W3TiCN3 (P4mm)

This crystal was modelled from Hf3TiCN3 (P4mm; itself made from HfN by substitution) by replacing Hf by W.

How was it computed?
The geometry is from r2SCAN (our DFT code, 500 eV cutoff) under symmetry constraints. Values from PBEsol (our DFT code) and the machine-learned potential PET-OMAD-S follow a separate relaxation.

Computing times, on virtual CPUs of a shared Intel Xeon server
Method | k-points | One run
r2SCAN (our DFT code) | 11×11×4 | 82 s on 1 CPU
r2SCAN (GPAW) | 11×11×4 | not given
PBEsol (our DFT code) | 11×11×4 | 36 s on 1 CPU
r2SCAN+SOC (our DFT code) | 11×11×4 | 3.5 min on 1 CPU
HSE06 (our DFT code) | 9×9×3 | 1.9 min on 2 CPUs
PET-OMAD-S | n/a | under 1 s on 1 CPU
One run is the wall time to compute the 8-atom cell from scratch, at fixed geometry with those k-points, plus any analysis of its bands, orbitals and charges, which differs between methods.

The formation energy's elemental references include diamond-cubic C. The density of states is a broadened average over interpolated bands, and can be 20% or more from the value at the Fermi level itself.

Where are the atoms?
data_W3TiCN3
_symmetry_space_group_name_H-M 'P4mm'
_symmetry_Int_Tables_number 99
_cell_length_a 2.965
_cell_length_b 2.965
_cell_length_c 9.31
_cell_angle_alpha 90
_cell_angle_beta 90
_cell_angle_gamma 90
loop_
_atom_site_label
_atom_site_fract_x
_atom_site_fract_y
_atom_site_fract_z
C1 0 0 0.2324
N1 0 0 0.7521
N2 0.5 0.5 0.5429
N3 0.5 0.5 0.0109
Ti1 0 0 0.9873
W1 0.5 0.5 0.7746
W2 0 0 0.4579
W3 0.5 0.5 0.242

What does the calculation predict?
Formation energy (eV/atom): r2SCAN gives −0.429, PBEsol gives −0.498, PET-OMAD-S gives −0.496
Volume per atom (Å³): r2SCAN gives 10.23, PBEsol gives 9.95, PET-OMAD-S gives 10.23
Bulk modulus (GPa): PET-OMAD-S gives 284
Density of states at E_F (states/eV per atom): r2SCAN gives 0.43, PBEsol gives 0.42

It has no band gap in r2SCAN, and the states at the Fermi level are mainly W d. It has none in HSE06 either.

What is known of its stability?
At 0 K, PBEsol finds it unstable, with imaginary vibration at the zone centre (down to 59i cm⁻¹).